Relaxed structures: HfN

In HfN, every Hf atom was replaced by Ti or Zr. Each began in the structure of HfN, and the atoms and the lattice relaxed within its symmetry.

TiN (Fm-3m), held on the lattice of HfN, relaxed in PBEsol (VASP):
{"group": "Fm-3m", "cell": {"a": 4.49}, "sites": [["N", "4b", 0, 0, 0.5], ["Ti", "4a", 0, 0, 0]]}

TiN (Fm-3m), held on the lattice of HfN, relaxed in r2SCAN (GPAW):
{"group": "Fm-3m", "cell": {"a": 4.53}, "sites": [["N", "4b", 0, 0, 0.5], ["Ti", "4a", 0, 0, 0]]}

TiN (Fm-3m), held on the lattice of HfN, relaxed in PBE (SIESTA):
{"group": "Fm-3m", "cell": {"a": 4.554}, "sites": [["N", "4b", 0, 0, 0.5], ["Ti", "4a", 0, 0, 0]]}
